Relaxed structures: KAgRuCl6

One point defect at a time was put into KAgRuCl6: K interstitial; Ag interstitial; He interstitial. The perfect cell has 27 atoms. Its lattice was held, and the atoms relaxed.

KAgRuCl6 (P312), spin-polarized, relaxed in r2SCAN+rVV10:
{"group": "P312", "cell": {"a": 6.634, "c": 6.418}, "sites": [["Ag", "1d", "1/3", "2/3", 0.5], ["Cl", "6l", 0.3835, 0.0399, 0.7086], ["K", "1a", 0, 0, 0], ["Ru", "1f", "2/3", "1/3", 0.5]]}

A neutral K interstitial in KAgRuCl6 (P312), 27-atom cell, spin-polarized, relaxed in r2SCAN:
{"group": "R32", "cell": {"a": 11.557, "c": 19.88}, "sites": [["Ag", "3a", 0, 0, 0], ["Ag", "6c", 0, 0, 0.3111], ["Cl", "18f", 0.0767, 0.2231, 0.9283], ["Cl", "18f", 0.0888, 0.5156, 0.9276], ["Cl", "18f", 0.1005, 0.5382, 0.2734], ["K", "3b", 0, 0, 0.5], ["K", "9e", 0, 0.649, 0.5], ["Ru", "9d", 0, 0.3298, 0]]}

A neutral K interstitial in KAgRuCl6 (P312), 27-atom cell, spin-polarized, relaxed in PBEsol:
{"group": "R32", "cell": {"a": 11.372, "c": 19.946}, "sites": [["Ag", "3a", 0, 0, 0], ["Ag", "6c", 0, 0, 0.3146], ["Cl", "18f", 0.0793, 0.2238, 0.9303], ["Cl", "18f", 0.0923, 0.5186, 0.9293], ["Cl", "18f", 0.1024, 0.2307, 0.6071], ["K", "3b", 0, 0, 0.5], ["K", "9e", 0, 0.6472, 0.5], ["Ru", "9d", 0, 0.3314, 0]]}

A neutral K interstitial in KAgRuCl6 (P312), 27-atom cell, spin-polarized, relaxed in r2SCAN+rVV10:
{"group": "R32", "cell": {"a": 11.491, "c": 19.254}, "sites": [["Ag", "3a", 0, 0, 0], ["Ag", "6c", 0, 0, 0.3049], ["Cl", "18f", 0.0709, 0.218, 0.924], ["Cl", "18f", 0.0855, 0.5115, 0.9238], ["Cl", "18f", 0.1007, 0.5436, 0.2759], ["K", "3b", 0, 0, 0.5], ["K", "9e", 0, 0.6505, 0.5], ["Ru", "9d", 0, 0.3276, 0]]}

A neutral Ag interstitial in KAgRuCl6 (P312), 27-atom cell, spin-polarized, relaxed in r2SCAN:
28
Lattice="6.6727 0 6.6267 -3.3363 5.7787 6.6267 -3.3363 -5.7787 6.6267" pbc="T T T"
K -0.12 0.07 0.397
Cl -1.145 -1.94 4.341
Cl 2.125 0.188 4.332
Cl -1.343 1.957 4.333
K -0.119 0.07 6.627
Cl -1.892 -3.478 8.412
Cl 3.84 0.308 8.416
Cl -2.309 3.381 8.421
Cl 0.906 -1.94 8.912
Cl -2.363 0.188 8.922
Cl 1.105 1.957 8.921
Ru -0.154 -3.764 9.936
Ag 3.217 -1.929 9.94
Ag -3.519 -1.821 9.935
Ru -3.421 2.015 9.944
Ru 3.217 1.955 9.94
Ag -0.056 3.958 9.945
Cl 1.719 -3.939 11.399
Cl -4.505 0.477 11.405
Cl 2.432 3.664 11.403
Cl -1.266 -2.398 11.459
Cl 2.594 0.308 11.464
Cl -1.682 2.301 11.468
K -0.119 0.07 12.856
Cl 0.666 -2.115 15.104
Cl -2.406 0.477 15.102
Cl 1.379 1.84 15.108
Ag -0.119 0.068 16.567

A neutral Ag interstitial in KAgRuCl6 (P312), 27-atom cell, spin-polarized, relaxed in r2SCAN+rVV10:
28
Lattice="6.6341 0 6.4181 -3.317 5.7453 6.4181 -3.317 -5.7453 6.4181" pbc="T T T"
K -0.119 0.067 0.589
Cl -1.098 -1.815 4.053
Cl 2.009 0.16 4.061
Cl -1.262 1.862 4.059
K -0.118 0.067 6.418
Cl -1.862 -3.309 8.043
Cl 3.677 0.245 8.041
Cl -2.167 3.266 8.038
Cl 0.861 -1.815 8.783
Cl -2.246 0.16 8.775
Cl 1.025 1.862 8.777
Ru -0.206 -3.711 9.63
Ag 3.199 -2.048 9.627
Ag -3.608 -1.748 9.628
Ru 3.199 1.882 9.627
Ru -3.348 2.034 9.624
Ag 0.054 3.997 9.626
Cl 1.631 -3.979 11.127
Cl -4.504 0.581 11.122
Cl 2.513 3.608 11.124
Cl -1.387 -2.48 11.216
Cl 2.72 0.245 11.213
Cl -1.692 2.436 11.211
K -0.118 0.067 12.247
Cl 0.567 -2.137 14.548
Cl 1.449 1.766 14.545
Cl -2.367 0.581 14.551
Ag -0.118 0.069 16.045

A neutral He interstitial in KAgRuCl6 (P312), 27-atom cell, spin-polarized, relaxed in r2SCAN:
{"group": "R32", "cell": {"a": 11.557, "c": 19.88}, "sites": [["Ag", "3a", 0, 0, 0], ["Ag", "6c", 0, 0, 0.331], ["Cl", "18f", 0.0857, 0.228, 0.9306], ["Cl", "18f", 0.0898, 0.2355, 0.2648], ["Cl", "18f", 0.097, 0.2352, 0.6023], ["He", "3b", 0, 0, 0.5], ["K", "9e", 0, 0.6654, 0.5], ["Ru", "9d", 0, 0.3304, 0]]}

A neutral He interstitial in KAgRuCl6 (P312), 27-atom cell, spin-polarized, relaxed in PBEsol:
{"group": "R32", "cell": {"a": 11.372, "c": 19.946}, "sites": [["Ag", "3a", 0, 0, 0], ["Ag", "6c", 0, 0, 0.3294], ["Cl", "18f", 0.087, 0.2277, 0.9321], ["Cl", "18f", 0.0905, 0.234, 0.2657], ["Cl", "18f", 0.0955, 0.2316, 0.6037], ["He", "3b", 0, 0, 0.5], ["K", "9e", 0, 0.6662, 0.5], ["Ru", "9d", 0, 0.3316, 0]]}

A neutral He interstitial in KAgRuCl6 (P312), 27-atom cell, spin-polarized, relaxed in r2SCAN+rVV10:
{"group": "R32", "cell": {"a": 11.491, "c": 19.254}, "sites": [["Ag", "3a", 0, 0, 0], ["Ag", "6c", 0, 0, 0.3294], ["Cl", "18f", 0.0837, 0.2258, 0.9278], ["Cl", "18f", 0.0892, 0.2355, 0.262], ["Cl", "18f", 0.098, 0.2344, 0.6013], ["He", "3b", 0, 0, 0.5], ["K", "9e", 0, 0.6649, 0.5], ["Ru", "9d", 0, 0.3299, 0]]}
